Relaxed structures: ScPb2NbO6

In ScPb2NbO6, every Sc atom was replaced by Al, Ti or Bi. Each began in the structure of ScPb2NbO6, and the atoms and the lattice relaxed within its symmetry.

ScPb2NbO6 (Pmm2), unstable to distortion according to a learned potential, relaxed in MS2 (VASP):
{"group": "Pmm2", "cell": {"a": 4.033, "b": 8.113, "c": 4.233}, "sites": [["Nb", "1d", 0.5, 0.5, 0.4303], ["O", "1a", 0, 0, 0.5073], ["O", "1b", 0, 0.5, 0.5063], ["O", "1c", 0.5, 0, 0.9606], ["O", "1d", 0.5, 0.5, 0.9943], ["O", "2h", 0.5, 0.2598, 0.5154], ["Pb", "2g", 0, 0.2217, 0.8758], ["Sc", "1c", 0.5, 0, 0.4384]]}

AlPb2NbO6 (Pmm2), relaxed in MS2 (VASP):
{"group": "Pmm2", "cell": {"a": 3.93, "b": 7.797, "c": 4.014}, "sites": [["Al", "1c", 0.5, 0, 0.4484], ["Nb", "1d", 0.5, 0.5, 0.4415], ["O", "1a", 0, 0, 0.4802], ["O", "1b", 0, 0.5, 0.504], ["O", "1c", 0.5, 0, 0.972], ["O", "1d", 0.5, 0.5, 0.9734], ["O", "2h", 0.5, 0.2433, 0.4822], ["Pb", "2g", 0, 0.2155, 0.9178]]}

TiPb2NbO6 (Pmm2), relaxed in r2SCAN (VASP):
{"group": "Pmm2", "cell": {"a": 4.01, "b": 8.018, "c": 4.007}, "sites": [["Nb", "1d", 0.5, 0.5, 0.4636], ["O", "1a", 0, 0, 0.4835], ["O", "1b", 0, 0.5, 0.4747], ["O", "1c", 0.5, 0, 0.971], ["O", "1d", 0.5, 0.5, 0.969], ["O", "2h", 0.5, 0.2479, 0.4783], ["Pb", "2g", 0, 0.2327, 0.9217], ["Ti", "1c", 0.5, 0, 0.4579]]}

TiPb2NbO6 (Pmm2), relaxed in MS2 (VASP):
{"group": "Pmm2", "cell": {"a": 4.017, "b": 8.029, "c": 4.01}, "sites": [["Nb", "1d", 0.5, 0.5, 0.4616], ["O", "1a", 0, 0, 0.4917], ["O", "1b", 0, 0.5, 0.4772], ["O", "1c", 0.5, 0, 0.9747], ["O", "1d", 0.5, 0.5, 0.9684], ["O", "2h", 0.5, 0.2451, 0.486], ["Pb", "2g", 0, 0.2326, 0.9055], ["Ti", "1c", 0.5, 0, 0.4629]]}

BiPb2NbO6 (Pmm2), unstable to distortion according to a learned potential, relaxed in r2SCAN (VASP):
{"group": "Pmm2", "cell": {"a": 3.924, "b": 7.958, "c": 5.427}, "sites": [["Bi", "1c", 0.5, 0, 0.3662], ["Nb", "1d", 0.5, 0.5, 0.4127], ["O", "1a", 0, 0, 0.5617], ["O", "1b", 0, 0.5, 0.5004], ["O", "1c", 0.5, 0, 0.9526], ["O", "1d", 0.5, 0.5, 0.0848], ["O", "2h", 0.5, 0.2703, 0.5421], ["Pb", "2g", 0, 0.227, 0.8285]]}

BiPb2NbO6 (Pmm2), unstable to distortion according to a learned potential, relaxed in MS2 (VASP):
{"group": "Pmm2", "cell": {"a": 3.92, "b": 7.962, "c": 5.373}, "sites": [["Bi", "1c", 0.5, 0, 0.3623], ["Nb", "1d", 0.5, 0.5, 0.4169], ["O", "1a", 0, 0, 0.556], ["O", "1b", 0, 0.5, 0.5174], ["O", "1c", 0.5, 0, 0.9446], ["O", "1d", 0.5, 0.5, 0.0815], ["O", "2h", 0.5, 0.2668, 0.5438], ["Pb", "2g", 0, 0.2249, 0.8266]]}

AlPb2NbO6 (Pmm2), held on the lattice of ScPb2NbO6, relaxed in MS2 (VASP):
{"group": "Pmm2", "cell": {"a": 4.033, "b": 8.113, "c": 4.232}, "sites": [["Al", "1c", 0.5, 0, 0.4244], ["Nb", "1d", 0.5, 0.5, 0.438], ["O", "1a", 0, 0, 0.4943], ["O", "1b", 0, 0.5, 0.5134], ["O", "1c", 0.5, 0, 0.9909], ["O", "1d", 0.5, 0.5, 0.0032], ["O", "2h", 0.5, 0.2466, 0.501], ["Pb", "2g", 0, 0.213, 0.8767]]}
